Relaxed structures: Hf2SnTe6

In Hf2SnTe6, one Sn atom in 4 was replaced by In or Bi. All runs used one cell of 36 atoms, in which the atoms and the lattice relaxed.

In substituting for Sn in Hf2SnTe6 (P-3m1), 1 in 4, relaxed in PBE+D3(BJ) (VASP):
{"group": "P-3m1", "cell": {"a": 7.896, "c": 19.725}, "sites": [["Hf", "2c", 0, 0, 0.1648], ["Hf", "6i", 0.0002, 0.5001, 0.8351], ["In", "1b", 0, 0, 0.5], ["Sn", "3f", 0, 0.5, 0.5], ["Te", "2d", "1/3", "2/3", 0.0756], ["Te", "2d", "1/3", "2/3", 0.4067], ["Te", "2d", "1/3", "2/3", 0.7459], ["Te", "6i", 0.1666, 0.3332, 0.2544], ["Te", "6i", 0.1666, 0.3333, 0.5929], ["Te", "6i", 0.1666, 0.3333, 0.9245]]}

Bi substituting for Sn in Hf2SnTe6 (P-3m1), 1 in 4, relaxed in PBE+D3(BJ) (VASP):
{"group": "P-3m1", "cell": {"a": 7.905, "c": 19.817}, "sites": [["Bi", "1b", 0, 0, 0.5], ["Hf", "2c", 0, 0, 0.1642], ["Hf", "6i", 0.0005, 0.5002, 0.1641], ["Sn", "3f", 0, 0.5, 0.5], ["Te", "2d", "1/3", "2/3", 0.0751], ["Te", "2d", "1/3", "2/3", 0.4066], ["Te", "2d", "1/3", "2/3", 0.7481], ["Te", "6i", 0.1665, 0.333, 0.9247], ["Te", "6i", 0.1667, 0.3334, 0.2534], ["Te", "6i", 0.1723, 0.3447, 0.5965]]}
